Relaxed structures: HfPtS4

In HfPtS4, a fraction x of the Hf atoms was replaced by Zr. Every composition used one cell of 12 atoms with 2 of these sites, and the atoms and the lattice relaxed.

HfPtS4 (C2/m), relaxed in r2SCAN+D3(BJ) (our DFT code):
{"group": "C2/m", "cell": {"a": 6.199, "b": 3.581, "c": 11.113, "beta": 90.01}, "sites": [["Hf", "2a", 0, 0, 0], ["Pt", "2c", 0, 0, 0.5], ["S", "4i", 0.1666, 0.5, 0.6088], ["S", "4i", 0.1667, 0.5, 0.1312]]}

HfPtS4 (C2/m), relaxed in rVV10 (our DFT code):
{"group": "C2/m", "cell": {"a": 6.295, "b": 3.637, "c": 11.052, "beta": 90.02}, "sites": [["Hf", "2a", 0, 0, 0], ["Pt", "2c", 0, 0, 0.5], ["S", "4i", 0.1667, 0.5, 0.6118], ["S", "4i", 0.1667, 0.5, 0.1331]]}

HfPtS4 (C2/m), relaxed in BEEF-vdW (VASP):
{"group": "C2/m", "cell": {"a": 6.257, "b": 3.615, "c": 12.11, "beta": 90.02}, "sites": [["Hf", "2a", 0, 0, 0], ["Pt", "2c", 0, 0, 0.5], ["S", "4i", 0.1665, 0.5, 0.3986], ["S", "4i", 0.1666, 0.5, 0.8794]]}

HfPtS4 (C2/m), relaxed in HSE06+D3(BJ) (our DFT code):
{"group": "C2/m", "cell": {"a": 6.144, "b": 3.548, "c": 10.652, "beta": 90.02}, "sites": [["Hf", "2a", 0, 0, 0], ["Pt", "2c", 0, 0, 0.5], ["S", "4i", 0.1667, 0.5, 0.6122], ["S", "4i", 0.1667, 0.5, 0.1376]]}

HfZrPt2S8 (C2/m), relaxed in rVV10 (our DFT code):
{"group": "C2/m", "cell": {"a": 22.928, "b": 3.645, "c": 6.309, "beta": 105.95}, "sites": [["Hf", "2d", 0, 0.5, 0.5], ["Pt", "4i", 0.25, 0.5, 0.75], ["S", "4i", 0.0669, 0, 0.4025], ["S", "4i", 0.0672, 0.5, 0.8982], ["S", "4i", 0.1941, 0, 0.8609], ["S", "4i", 0.1942, 0.5, 0.3607], ["Zr", "2a", 0, 0, 0]]}

HfZrPt2S8 (C2/m), relaxed in BEEF-vdW (VASP) (doubtful: it relaxed to a cell whose proportions differ from the given one's by over 8%):
{"group": "C2/m", "cell": {"a": 24.965, "b": 3.625, "c": 6.275, "beta": 104.55}, "sites": [["Hf", "2d", 0, 0.5, 0.5], ["Pt", "4i", 0.25, 0.5, 0.75], ["S", "4i", 0.0606, 0, 0.3966], ["S", "4i", 0.0609, 0.5, 0.8916], ["S", "4i", 0.1994, 0.5, 0.366], ["S", "4i", 0.1994, 0, 0.8661], ["Zr", "2a", 0, 0, 0]]}

HfZrPt2S8 (C2/m), relaxed in HSE06+D3(BJ) (our DFT code):
{"group": "C2/m", "cell": {"a": 22.109, "b": 3.552, "c": 6.154, "beta": 106.15}, "sites": [["Hf", "2d", 0, 0.5, 0.5], ["Pt", "4i", 0.25, 0.5, 0.75], ["S", "4i", 0.0691, 0, 0.734], ["S", "4i", 0.0693, 0.5, 0.2377], ["S", "4i", 0.1939, 0, 0.5271], ["S", "4i", 0.1939, 0.5, 0.0273], ["Zr", "2a", 0, 0, 0]]}

ZrPtS4 (C2/m), relaxed in r2SCAN+D3(BJ) (our DFT code):
{"group": "C2/m", "cell": {"a": 6.232, "b": 3.6, "c": 11.024, "beta": 90.01}, "sites": [["Pt", "2c", 0, 0, 0.5], ["S", "4i", 0.1667, 0.5, 0.6087], ["S", "4i", 0.1667, 0.5, 0.1338], ["Zr", "2a", 0, 0, 0]]}

ZrPtS4 (C2/m), relaxed in rVV10 (our DFT code):
{"group": "C2/m", "cell": {"a": 6.323, "b": 3.653, "c": 10.992, "beta": 90.02}, "sites": [["Pt", "2c", 0, 0, 0.5], ["S", "4i", "1/6", 0.5, 0.6116], ["S", "4i", 0.1667, 0.5, 0.1351], ["Zr", "2a", 0, 0, 0]]}

ZrPtS4 (C2/m), relaxed in BEEF-vdW (VASP) (doubtful: it relaxed to a cell whose proportions differ from the given one's by over 8%):
{"group": "C2/m", "cell": {"a": 6.291, "b": 3.635, "c": 12.057, "beta": 90.0}, "sites": [["Pt", "2c", 0, 0, 0.5], ["S", "4i", 0.1666, 0.5, 0.6009], ["S", "4i", 0.1666, 0.5, 0.1225], ["Zr", "2a", 0, 0, 0]]}

ZrPtS4 (C2/m), relaxed in HSE06+D3(BJ) (our DFT code):
{"group": "C2/m", "cell": {"a": 6.162, "b": 3.558, "c": 10.577, "beta": 90.01}, "sites": [["Pt", "2c", 0, 0, 0.5], ["S", "4i", 0.1666, 0.5, 0.8605], ["S", "4i", 0.1666, 0.5, 0.3876], ["Zr", "2a", 0, 0, 0]]}
